Relaxed structures: InAs

The amount of Pb in InAs was varied, by putting it in place of one In atom in cells of 32, 16 and 8 atoms. In each cell the atoms and the lattice relaxed.

Pb substituting for In in InAs (F-43m), 6.25% Pb, relaxed in PBEsol (VASP):
{"group": "I-43m", "cell": {"a": 12.24}, "sites": [["As", "8c", 0.1309, 0.1309, 0.1309], ["As", "24g", 0.1242, 0.1242, 0.6251], ["In", "6b", 0, 0, 0.5], ["In", "24g", 0.0007, 0.2518, 0.7482], ["Pb", "2a", 0, 0, 0]]}

Pb substituting for In in InAs (F-43m), 12.5% Pb, relaxed in PBEsol (VASP):
{"group": "F-43m", "cell": {"a": 12.299}, "sites": [["As", "16e", 0.1245, 0.1245, 0.3755], ["As", "16e", 0.1295, 0.1295, 0.8705], ["In", "4b", 0, 0, 0.5], ["In", "24g", 0.0025, 0.25, 0.25], ["Pb", "4a", 0, 0, 0]]}

Pb substituting for In in InAs (F-43m), 25% Pb, relaxed in PBEsol (VASP):
{"group": "P-43m", "cell": {"a": 6.204}, "sites": [["As", "4e", 0.2587, 0.2587, 0.7413], ["In", "3c", 0, 0.5, 0.5], ["Pb", "1a", 0, 0, 0]]}
